Relaxed structures: NbW2S3Te2Se

In NbW2S3Te2Se, every W atom was replaced by Mo or Sn. Each began in the structure of NbW2S3Te2Se, and the atoms and the lattice relaxed within its symmetry.

NbMo2S3Te2Se (Cm), relaxed in rVV10:
{"group": "Cm", "cell": {"a": 13.292, "b": 3.432, "c": 10.306, "beta": 121.57}, "sites": [["Mo", "2a", 0.1844, 0.5, 0.3469], ["Mo", "2a", 0.3358, 0, 0.6566], ["Nb", "2a", 0.0009, 0, 0.9908], ["S", "2a", 0.045, 0.5, 0.8574], ["S", "2a", 0.1821, 0.5, 0.5792], ["S", "2a", 0.3944, 0.5, 0.5361], ["Se", "2a", 0.2291, 0, 0.1971], ["Te", "2a", 0.3062, 0, 0.9036], ["Te", "2a", 0.497, 0.5, 0.2635]]}

NbSn2S3Te2Se (Cm), relaxed in rVV10:
{"group": "Cm", "cell": {"a": 13.278, "b": 3.653, "c": 11.118, "beta": 110.85}, "sites": [["Nb", "2a", 0.4534, 0.5, 0.0098], ["S", "2a", 0.1147, 0, 0.4414], ["S", "2a", 0.3604, 0, 0.4079], ["S", "2a", 0.4058, 0, 0.12], ["Se", "2a", 0.2774, 0.5, 0.8273], ["Sn", "2a", 0.208, 0.5, 0.3498], ["Sn", "2a", 0.3312, 0, 0.6461], ["Te", "2a", 0.0327, 0, 0.7927], ["Te", "2a", 0.1417, 0.5, 0.0736]]}
